Relaxed structures: FeSbS

In FeSbS, every Fe atom was replaced by Ru or Os. Each began in the structure of FeSbS, and the atoms and the lattice relaxed within its symmetry.

FeSbS (P21/c), relaxed in r2SCAN:
{"group": "P2_1/c", "cell": {"a": 6.018, "b": 5.908, "c": 5.996, "beta": 112.19}, "sites": [["Fe", "4e", 0.1986, 0.5169, 0.6971], ["S", "4e", 0.1415, 0.6369, 0.3288], ["Sb", "4e", 0.3527, 0.1319, 0.6305]]}

RuSbS (P21/c), relaxed in r2SCAN:
{"group": "P2_1/c", "cell": {"a": 6.219, "b": 6.159, "c": 6.232, "beta": 111.57}, "sites": [["Ru", "4e", 0.204, 0.5124, 0.6974], ["S", "4e", 0.1472, 0.6322, 0.3204], ["Sb", "4e", 0.3506, 0.1287, 0.6291]]}

OsSbS (P21/c), relaxed in r2SCAN:
{"group": "P2_1/c", "cell": {"a": 6.243, "b": 6.164, "c": 6.252, "beta": 111.47}, "sites": [["Os", "4e", 0.2044, 0.5133, 0.6978], ["S", "4e", 0.1466, 0.6323, 0.3196], ["Sb", "4e", 0.3509, 0.1296, 0.6276]]}

OsSbS (P21/c), held on the lattice of FeSbS, relaxed in r2SCAN:
{"group": "P2_1/c", "cell": {"a": 6.017, "b": 5.909, "c": 5.997, "beta": 112.18}, "sites": [["Os", "4e", 0.2044, 0.5156, 0.6977], ["S", "4e", 0.1498, 0.6322, 0.3161], ["Sb", "4e", 0.3504, 0.1292, 0.6314]]}
